Computed properties of AgCuNiSn (R3m)

The starting structure is that of Cu3Sn (Fm-3m), with 1/3 of the Cu replaced by Ni and 1/3 of the Cu replaced by Ag in one ordered arrangement.

How was it computed?
The geometry is from r2SCAN (500 eV cutoff) under symmetry constraints. Values from PBEsol and the machine-learned potential MACE-MPA-0 follow a separate relaxation.

Computing times, on virtual CPUs of a shared Intel Xeon (Granite Rapids) server
Method | k-points | One run
r2SCAN | 11×11×11 | 2.1 min on 8 CPUs
PBEsol | 11×11×11 | 1.7 min on 6 CPUs
r2SCAN (second run) | 11×11×11 | 7.9 min on 1 CPU
MACE-MPA-0 | n/a | under 1 s on 1 CPU
One run is the wall time to compute the 8-atom cell from scratch, at fixed geometry with those k-points, plus any analysis of its bands, orbitals and charges, which differs between methods.

A machine-learned potential finds that this structure, once disturbed, distorts and gains at least 48 meV per atom. The properties listed below are for a state with no moment on Ni. The density of states is a broadened average over interpolated bands, and can be 20% or more from the value at the Fermi level itself.

Where are the atoms?
The crystal is trigonal (R3m). Its primitive cell in extended XYZ format, in Å:
8
Lattice="-4.3611 0 0 2.1806 -3.7768 0 2.1806 1.2589 7.3693" pbc="T T T"
Ni 0 0 5.614
Ni 0 -2.518 4.563
Cu -2.181 -1.259 0.778
Cu 2.181 -1.259 6.509
Ag 0 -2.518 1.759
Ag 0 0 2.829
Sn 0 -2.518 7.129
Sn 2.181 -1.259 3.981

What does the calculation predict?
Property | r2SCAN | PBEsol | MACE-MPA-0
Formation energy (eV/atom) | 0.097 | 0.024 | 0.041
Volume per atom (Å³) | 15.17 | 14.85 | 15.63
Density of states at E_F (states/eV per atom) | 0.40 | 0.42 | n/a

It has no band gap in r2SCAN.

What is known of its stability?
At 0 K, MACE-MPA-0 finds it unstable against strain. In r2SCAN it is unstable against its elements.